Relaxed structures: MoO3

The amount of Pd in MoO3 was varied, by putting it in place of one Mo atom in cells of 32 and 16 atoms. In each cell the atoms and the lattice relaxed.

Pd substituting for Mo in MoO3 (Pnma), 25% Pd, spin-polarized, relaxed in r2SCAN+rVV10 (doubtful):
16
Lattice="0 3.7381 0 0.0002 0 3.8688 13.474 0 -0.0015" pbc="T T T"
O 12.631 0.935 0.018
O 5.54 2.804 0.091
Pd 1.35 0.935 0.152
O 3.167 0.935 0.15
Mo 8.153 0.935 1.676
O 9.813 0.935 1.827
O 7.643 2.804 1.946
O 12.313 2.804 1.851
O 1.012 0.935 2.03
O 5.796 0.935 1.955
O 3.635 2.804 2.076
Mo 5.3 2.804 2.228
Mo 12.129 2.804 3.582
O 7.916 0.935 3.811
O 0.932 2.804 3.783
O 10.464 2.804 3.763

Pd substituting for Mo in MoO3 (Pnma), 25% Pd, spin-polarized, relaxed in rVV10:
16
Lattice="0 3.7759 0 -0.0034 0 3.9115 13.7396 0 -0.014" pbc="T T T"
O 12.875 0.944 0.012
O 3.257 0.944 0.143
O 5.618 2.832 0.076
Pd 1.436 0.944 0.179
Mo 8.299 0.944 1.691
O 9.983 0.944 1.84
O 12.566 2.832 1.873
O 5.887 0.944 1.964
O 7.779 2.832 1.958
O 1.053 0.944 2.061
O 3.685 2.832 2.08
Mo 5.374 2.832 2.231
Mo 12.366 2.832 3.629
O 8.055 0.944 3.845
O 0.981 2.832 3.805
O 10.678 2.832 3.794
